Computed properties of Y4CuAuZn2 (Pmm2)

Y4CuAuZn2 was derived from Y2AuZn (Pmma) by making a 1 + 1 superlattice of Au and Cd (100) planes ({110} on the underlying cubic axes), then replacing Cd by Cu.

Method
We optimised the atoms and lattice with plane-wave r2SCAN in VASP, keeping the symmetry. We then ran the hybrid HSE06 (VASP) on the result. For comparison we relaxed it with PBEsol (VASP) and the machine-learned potential MACE-MPA-0.

Computing times, on virtual CPUs of a shared AMD EPYC server
Method | k-points | One run
r2SCAN (VASP) | 10×7×4 | not given
r2SCAN (GPAW) | 10×7×4 | 4.7 min on 8 CPUs
PBEsol (VASP) | 10×7×4 | not given
r2SCAN+rVV10 (VASP) | 10×7×4 | not given
HSE06 (VASP) | 8×6×4 | not given
MACE-MPA-0 | n/a | under 1 s on 1 CPU
One run is the wall time to compute the 8-atom cell from scratch, at fixed geometry with those k-points, plus any analysis of its bands, orbitals and charges, which differs between methods. HSE06 (VASP) takes its exact exchange from every second k-point along each axis.

HSE06 tends to make a metal's bands too wide and its moments too large, so a GGA is often nearer to measurement. The density of states is a broadened average over interpolated bands, and can be 20% or more from the value at the Fermi level itself.

Properties
Property | Method and value
Formation energy (eV/atom) | r2SCAN gives −0.506, PBEsol gives −0.457, MACE-MPA-0 gives −0.461
Volume per atom (Å³) | r2SCAN gives 22.29, PBEsol gives 21.51, MACE-MPA-0 gives 22.71
Bulk modulus (GPa) | MACE-MPA-0 gives 66
Density of states at E_F (states/eV per atom) | r2SCAN gives 0.63, HSE06 gives 0.49, PBEsol gives 0.76

It has no band gap in r2SCAN. It has none in HSE06 either.

Stability
At 0 K, MACE-MPA-0 finds no imaginary vibration in a supercell of 64 atoms.

Structure
The crystal is orthorhombic, Pmm2 (No. 25), with a = 3.561 Å, b = 5.003 Å, c = 10.010 Å. Its sites are Zn 1c (1/2, 0, 0.1152), 1d (1/2, 1/2, 0.8804); Y 1a (0, 0, 0.8681), 1b (0, 1/2, 0.1270), 1a (0, 0, 0.3794), 1b (0, 1/2, 0.6258); Cu 1c (1/2, 0, 0.6285); Au 1d (1/2, 1/2, 0.3756).